Relaxed structures: Sr2Rh4Ga3Sn

One point defect at a time was put into Sr2Rh4Ga3Sn: Sn-on-Ga antisite (4-fold site); Sn-on-Ga antisite (5-fold site); Sn-on-Rh antisite (site 1 of 3). The perfect cell has 30 atoms. Its lattice was held, and the atoms relaxed.

Sr2Rh4Ga3Sn (P-4m2), relaxed in r2SCAN:
{"group": "P-4m2", "cell": {"a": 4.393, "c": 10.245}, "sites": [["Ga", "1c", 0.5, 0.5, 0.5], ["Ga", "2g", 0, 0.5, 0.8843], ["Rh", "1a", 0, 0, 0], ["Rh", "1b", 0.5, 0.5, 0], ["Rh", "2g", 0, 0.5, 0.6347], ["Sn", "1d", 0, 0, 0.5], ["Sr", "2g", 0, 0.5, 0.2337]]}

Sr2Rh4Ga3Sn (P-4m2), relaxed in PBEsol:
{"group": "P-4m2", "cell": {"a": 4.352, "c": 10.228}, "sites": [["Ga", "1c", 0.5, 0.5, 0.5], ["Ga", "2g", 0, 0.5, 0.8828], ["Rh", "1a", 0, 0, 0], ["Rh", "1b", 0.5, 0.5, 0], ["Rh", "2g", 0, 0.5, 0.6357], ["Sn", "1d", 0, 0, 0.5], ["Sr", "2g", 0, 0.5, 0.2336]]}

A neutral Sn-on-Ga antisite (4-fold site) in Sr2Rh4Ga3Sn (P-4m2), 30-atom cell, relaxed in r2SCAN:
{"group": "C222", "cell": {"a": 6.212, "b": 18.636, "c": 10.245}, "sites": [["Ga", "4h", 0, 0.169, 0.5], ["Ga", "4k", 0.25, 0.25, 0.8861], ["Ga", "8l", 0.2494, 0.0833, 0.1157], ["Rh", "2a", 0, 0, 0], ["Rh", "2b", 0, 0.5, 0], ["Rh", "4g", 0, 0.1664, 0], ["Rh", "4g", 0, 0.3338, 0], ["Rh", "4k", 0.25, 0.25, 0.638], ["Rh", "8l", 0.2406, 0.0871, 0.3635], ["Sn", "2c", 0, 0.5, 0.5], ["Sn", "2d", 0, 0, 0.5], ["Sn", "4h", 0, 0.3313, 0.5], ["Sr", "4k", 0.25, 0.25, 0.2313], ["Sr", "8l", 0.2496, 0.416, 0.7678]]}

A neutral Sn-on-Ga antisite (4-fold site) in Sr2Rh4Ga3Sn (P-4m2), 30-atom cell, relaxed in PBEsol:
{"group": "C222", "cell": {"a": 6.155, "b": 18.466, "c": 10.228}, "sites": [["Ga", "4h", 0, 0.169, 0.5], ["Ga", "4k", 0.25, 0.25, 0.8849], ["Ga", "8l", 0.2495, 0.0832, 0.1172], ["Rh", "2a", 0, 0, 0], ["Rh", "2b", 0, 0.5, 0], ["Rh", "4g", 0, 0.1663, 0], ["Rh", "4g", 0, 0.3338, 0], ["Rh", "4k", 0.25, 0.25, 0.639], ["Rh", "8l", 0.2406, 0.0872, 0.3627], ["Sn", "2c", 0, 0.5, 0.5], ["Sn", "2d", 0, 0, 0.5], ["Sn", "4h", 0, 0.3313, 0.5], ["Sr", "4k", 0.25, 0.25, 0.231], ["Sr", "8l", 0.2496, 0.416, 0.7678]]}

A neutral Sn-on-Ga antisite (5-fold site) in Sr2Rh4Ga3Sn (P-4m2), 30-atom cell, relaxed in r2SCAN:
30
Lattice="-4.3926 4.3926 0 -4.3926 -8.7851 0 0 0 10.2451" pbc="T T T"
Rh -2.196 -2.196 0.013
Rh -4.393 0 0.015
Rh -4.389 -4.317 0.052
Rh -6.515 -2.192 0.055
Rh -2.27 2.192 0.055
Rh -4.396 4.317 0.052
Ga -6.589 -4.393 1.221
Ga -6.581 0.009 1.207
Ga -2.204 -0.009 1.207
Sr -4.393 -6.589 2.419
Sr -4.371 -2.174 2.425
Sr -4.414 2.174 2.425
Rh -6.589 -4.393 3.737
Rh -6.577 0.009 3.735
Rh -2.208 -0.009 3.735
Sn -4.386 -4.363 5.095
Ga -6.575 -2.191 5.097
Ga -2.196 -2.196 5.125
Sn -4.393 0 5.125
Ga -2.21 2.191 5.097
Sn -4.399 4.363 5.095
Rh -4.393 -6.589 6.394
Rh -4.392 -2.191 6.502
Rh -4.393 2.191 6.502
Sr -6.589 -4.393 7.805
Sr -6.569 0.028 7.827
Sr -2.216 -0.028 7.827
Sn -4.393 -6.589 9.025
Ga -4.377 -2.178 9.037
Ga -4.408 2.178 9.037

A neutral Sn-on-Ga antisite (5-fold site) in Sr2Rh4Ga3Sn (P-4m2), 30-atom cell, relaxed in PBEsol:
30
Lattice="-4.3525 4.3525 0 -4.3524 -8.7049 0 0 0 10.2283" pbc="T T T"
Rh -2.176 -2.176 0.012
Rh -4.352 0 0.014
Rh -4.349 -4.272 0.052
Rh -6.449 -2.172 0.055
Rh -2.256 2.172 0.055
Rh -4.356 4.272 0.052
Ga -6.529 -4.352 1.232
Ga -6.52 0.01 1.22
Ga -2.185 -0.01 1.22
Sr -4.352 -6.529 2.409
Sr -4.332 -2.156 2.425
Sr -4.373 2.156 2.425
Rh -6.529 -4.352 3.722
Rh -6.517 0.008 3.721
Rh -2.188 -0.008 3.721
Sn -4.346 -4.327 5.087
Ga -6.517 -2.172 5.088
Ga -2.176 -2.176 5.116
Sn -4.352 0 5.117
Ga -2.187 2.172 5.088
Sn -4.359 4.327 5.087
Rh -4.352 -6.529 6.399
Rh -4.353 -2.172 6.497
Rh -4.351 2.172 6.497
Sr -6.529 -4.352 7.793
Sr -6.509 0.027 7.813
Sr -2.196 -0.027 7.813
Sn -4.352 -6.529 9.008
Ga -4.335 -2.155 9.002
Ga -4.37 2.155 9.002

A neutral Sn-on-Rh antisite (site 1 of 3) in Sr2Rh4Ga3Sn (P-4m2), 30-atom cell, relaxed in r2SCAN:
{"group": "C222", "cell": {"a": 6.212, "b": 18.636, "c": 10.245}, "sites": [["Ga", "2c", 0, 0.5, 0.5], ["Ga", "4h", 0, 0.1688, 0.5], ["Ga", "4k", 0.25, 0.25, 0.8884], ["Ga", "8l", 0.2292, 0.4134, 0.1327], ["Rh", "2b", 0, 0.5, 0], ["Rh", "4g", 0, 0.1626, 0], ["Rh", "4g", 0, 0.3344, 0], ["Rh", "4k", 0.25, 0.25, 0.6417], ["Rh", "8l", 0.2459, 0.4148, 0.3737], ["Sn", "2a", 0, 0, 0], ["Sn", "2d", 0, 0, 0.5], ["Sn", "4h", 0, 0.3283, 0.5], ["Sr", "4k", 0.25, 0.25, 0.2337], ["Sr", "8l", 0.2464, 0.086, 0.7557]]}

A neutral Sn-on-Rh antisite (site 1 of 3) in Sr2Rh4Ga3Sn (P-4m2), 30-atom cell, relaxed in PBEsol:
{"group": "C222", "cell": {"a": 6.155, "b": 18.466, "c": 10.228}, "sites": [["Ga", "2c", 0, 0.5, 0.5], ["Ga", "4h", 0, 0.1688, 0.5], ["Ga", "4k", 0.25, 0.25, 0.8877], ["Ga", "8l", 0.229, 0.4134, 0.1337], ["Rh", "2b", 0, 0.5, 0], ["Rh", "4g", 0, 0.1622, 0], ["Rh", "4g", 0, 0.3346, 0], ["Rh", "4k", 0.25, 0.25, 0.6428], ["Rh", "8l", 0.2464, 0.4148, 0.3728], ["Sn", "2a", 0, 0, 0], ["Sn", "2d", 0, 0, 0.5], ["Sn", "4h", 0, 0.3284, 0.5], ["Sr", "4k", 0.25, 0.25, 0.2337], ["Sr", "8l", 0.2461, 0.086, 0.7554]]}
